Relaxed structures: SrO

The crystal structure of SrO was changed from rocksalt to zinc blende, Pm-3m or wurtzite. The composition was held, and the atoms and the lattice relaxed within each structure's symmetry.

SrO (Fm-3m), relaxed in r2SCAN+SOC (our DFT code):
{"group": "Fm-3m", "cell": {"a": 5.16}, "sites": [["O", "4b", 0, 0, 0.5], ["Sr", "4a", 0, 0, 0]]}

SrO (Fm-3m), relaxed in vdW-DF-cx (SIESTA):
{"group": "Fm-3m", "cell": {"a": 5.136}, "sites": [["O", "4b", 0, 0, 0.5], ["Sr", "4a", 0, 0, 0]]}

SrO (F-43m), relaxed in r2SCAN (our DFT code):
{"group": "F-43m", "cell": {"a": 5.584}, "sites": [["O", "4d", 0.25, 0.25, 0.75], ["Sr", "4a", 0, 0, 0]]}

SrO (F-43m), relaxed in PBEsol (our DFT code):
{"group": "F-43m", "cell": {"a": 5.538}, "sites": [["O", "4d", 0.25, 0.25, 0.75], ["Sr", "4a", 0, 0, 0]]}

SrO (F-43m), relaxed in AM05 (ABINIT):
{"group": "F-43m", "cell": {"a": 5.555}, "sites": [["O", "4d", 0.25, 0.25, 0.75], ["Sr", "4a", 0, 0, 0]]}

SrO (F-43m), relaxed in r2SCAN+SOC (our DFT code):
{"group": "F-43m", "cell": {"a": 5.584}, "sites": [["O", "4d", 0.25, 0.25, 0.75], ["Sr", "4a", 0, 0, 0]]}

SrO (F-43m), relaxed in vdW-DF-cx (SIESTA):
{"group": "F-43m", "cell": {"a": 5.556}, "sites": [["O", "4d", 0.25, 0.25, 0.75], ["Sr", "4a", 0, 0, 0]]}

SrO (Pm-3m), unstable to distortion according to a learned potential, relaxed in AM05 (ABINIT):
{"group": "Pm-3m", "cell": {"a": 3.088}, "sites": [["O", "1b", 0.5, 0.5, 0.5], ["Sr", "1a", 0, 0, 0]]}

SrO (Pm-3m), unstable to distortion according to a learned potential, relaxed in r2SCAN+SOC (our DFT code):
{"group": "Pm-3m", "cell": {"a": 3.103}, "sites": [["O", "1b", 0.5, 0.5, 0.5], ["Sr", "1a", 0, 0, 0]]}

SrO (Pm-3m), unstable to distortion according to a learned potential, relaxed in vdW-DF-cx (SIESTA):
{"group": "Pm-3m", "cell": {"a": 3.085}, "sites": [["O", "1b", 0.5, 0.5, 0.5], ["Sr", "1a", 0, 0, 0]]}

SrO (P63/mmc), relaxed in r2SCAN (our DFT code):
{"group": "P6_3/mmc", "cell": {"a": 4.27, "c": 5.144}, "sites": [["O", "2c", "1/3", "2/3", 0.25], ["Sr", "2d", "1/3", "2/3", 0.75]]}

SrO (P63/mmc), relaxed in r2SCAN+SOC (our DFT code):
{"group": "P6_3/mmc", "cell": {"a": 4.27, "c": 5.144}, "sites": [["O", "2c", "1/3", "2/3", 0.25], ["Sr", "2d", "1/3", "2/3", 0.75]]}

SrO (P63/mmc), relaxed in vdW-DF-cx (SIESTA):
{"group": "P6_3/mmc", "cell": {"a": 4.248, "c": 5.131}, "sites": [["O", "2c", "1/3", "2/3", 0.25], ["Sr", "2d", "1/3", "2/3", 0.75]]}
